Crystal record: As2Ge3S3Te3 (R3m)

As2Ge3S3Te3 was modelled from Sc2Ge3S3Te3 (R3m; itself made from Ge3Sb2Te6 by substitution) by replacing Sc by As.

The geometry is from r2SCAN+rVV10 (our DFT code, 500 eV cutoff) under symmetry constraints. Values from rVV10 (our DFT code) follow a separate relaxation.

Computing times, on virtual CPUs of a shared AMD EPYC server
Method | k-points | One run
r2SCAN+rVV10 (our DFT code) | 9×9×9 | 2.3 min on 2 CPUs
r2SCAN+rVV10 (VASP) | 9×9×9 | not given
rVV10 (our DFT code) | 9×9×9 | 2.5 min on 1 CPU
r2SCAN+SOC (our DFT code) | 9×9×9 | 1.9 min on 6 CPUs
HSE06 (our DFT code) | 9×9×9 | 2.2 min on 16 CPUs
HSE12s (our DFT code) | 5×5×5 | 54 s on 6 CPUs
One run is the wall time to compute the 11-atom cell from scratch, at fixed geometry with those k-points, plus any analysis of its bands, orbitals and charges, which differs between methods.

The formation energy's elemental references include the S8 molecule. The density of states is a broadened average over interpolated bands, and can be 20% or more from the value at the Fermi level itself.

The crystal is trigonal, R3m (No. 160, hexagonal axes), with a = 3.896 Å, c = 59.837 Å. Its sites are S 3a (0, 0, 0.2739), 3a (0, 0, 0.1043), 3a (0, 0, 0.9921); As 3a (0, 0, 0.9199), 3a (0, 0, 0.1898); Ge 3a (0, 0, 0.4567), 3a (0, 0, 0.7337), 3a (0, 0, 0.6398); Te 3a (0, 0, 0.5552), 3a (0, 0, 0.8285), 3a (0, 0, 0.3751).

Property | Method and value
Formation energy (eV/atom) | r2SCAN+rVV10 gives −0.067, rVV10 gives −0.140
Volume per atom (Å³) | r2SCAN+rVV10 gives 23.83, rVV10 gives 25.50
Density of states within 0.4 eV of E_F (states/eV per atom) | r2SCAN+rVV10 gives 0.19, rVV10 gives 0.23

It has no band gap in r2SCAN+rVV10. It has none in HSE06 either.